Relaxed structures: Zn2SiO4

Hydrostatic pressure was applied to Zn2SiO4. The atoms and the lattice relaxed at each pressure.

Zn2SiO4 (I-42m), relaxed in r2SCAN (VASP):
{"group": "I-42m", "cell": {"a": 4.736, "c": 7.7}, "sites": [["O", "8i", 0.1999, 0.1999, 0.8785], ["Si", "2a", 0, 0, 0], ["Zn", "4d", 0, 0.5, 0.25]]}

Zn2SiO4 (I-42m), relaxed in PBEsol (VASP):
{"group": "I-42m", "cell": {"a": 4.725, "c": 7.733}, "sites": [["O", "8i", 0.2018, 0.2018, 0.8787], ["Si", "2a", 0, 0, 0], ["Zn", "4d", 0, 0.5, 0.25]]}

Zn2SiO4 (I-42m), relaxed in LDA (GPAW):
{"group": "I-42m", "cell": {"a": 4.635, "c": 7.691}, "sites": [["O", "8i", 0.2046, 0.2046, 0.8777], ["Si", "2a", 0, 0, 0], ["Zn", "4d", 0, 0.5, 0.25]]}

Zn2SiO4 (I-42m), relaxed in TM (VASP):
{"group": "I-42m", "cell": {"a": 4.761, "c": 7.625}, "sites": [["O", "8i", 0.2026, 0.2026, 0.8801], ["Si", "2a", 0, 0, 0], ["Zn", "4d", 0, 0.5, 0.25]]}

Zn2SiO4 (I-42m), at 3 GPa, relaxed in r2SCAN (VASP):
{"group": "I-42m", "cell": {"a": 4.698, "c": 7.628}, "sites": [["O", "8i", 0.2022, 0.2022, 0.8795], ["Si", "2a", 0, 0, 0], ["Zn", "4d", 0, 0.5, 0.25]]}

Zn2SiO4 (I-42m), at 3 GPa, relaxed in PBEsol (VASP):
{"group": "I-42m", "cell": {"a": 4.683, "c": 7.666}, "sites": [["O", "8i", 0.2045, 0.2045, 0.8799], ["Si", "2a", 0, 0, 0], ["Zn", "4d", 0, 0.5, 0.25]]}

Zn2SiO4 (I-42m), at 3 GPa, relaxed in TM (VASP):
{"group": "I-42m", "cell": {"a": 4.734, "c": 7.495}, "sites": [["O", "8i", 0.2051, 0.2051, 0.8812], ["Si", "2a", 0, 0, 0], ["Zn", "4d", 0, 0.5, 0.25]]}

Zn2SiO4 (I-42m), at 6 GPa, relaxed in r2SCAN (VASP):
{"group": "I-42m", "cell": {"a": 4.662, "c": 7.564}, "sites": [["O", "8i", 0.2046, 0.2046, 0.8806], ["Si", "2a", 0, 0, 0], ["Zn", "4d", 0, 0.5, 0.25]]}

Zn2SiO4 (I-42m), at 6 GPa, relaxed in PBEsol (VASP):
{"group": "I-42m", "cell": {"a": 4.644, "c": 7.603}, "sites": [["O", "8i", 0.2071, 0.2071, 0.8812], ["Si", "2a", 0, 0, 0], ["Zn", "4d", 0, 0.5, 0.25]]}

Zn2SiO4 (I-42m), at 6 GPa, relaxed in TM (VASP):
{"group": "I-42m", "cell": {"a": 4.688, "c": 7.448}, "sites": [["O", "8i", 0.2082, 0.2082, 0.8829], ["Si", "2a", 0, 0, 0], ["Zn", "4d", 0, 0.5, 0.25]]}

Zn2SiO4 (I-42m), at 12 GPa, relaxed in r2SCAN (VASP):
{"group": "I-42m", "cell": {"a": 4.593, "c": 7.465}, "sites": [["O", "8i", 0.2094, 0.2094, 0.8831], ["Si", "2a", 0, 0, 0], ["Zn", "4d", 0, 0.5, 0.25]]}

Zn2SiO4 (I-42m), at 12 GPa, relaxed in PBEsol (VASP):
{"group": "I-42m", "cell": {"a": 4.573, "c": 7.487}, "sites": [["O", "8i", 0.2124, 0.2124, 0.884], ["Si", "2a", 0, 0, 0], ["Zn", "4d", 0, 0.5, 0.25]]}

Zn2SiO4 (I-42m), at 12 GPa, relaxed in LDA (GPAW):
{"group": "I-42m", "cell": {"a": 4.475, "c": 7.525}, "sites": [["O", "8i", 0.2156, 0.2156, 0.8834], ["Si", "2a", 0, 0, 0], ["Zn", "4d", 0, 0.5, 0.25]]}

Zn2SiO4 (I-42m), at 12 GPa, relaxed in TM (VASP) (doubtful: it relaxed to a cell whose proportions differ from the given one's by over 8%):
{"group": "I-42m", "cell": {"a": 4.705, "c": 7.043}, "sites": [["O", "8i", 0.2118, 0.2118, 0.8846], ["Si", "2a", 0, 0, 0], ["Zn", "4d", 0, 0.5, 0.25]]}
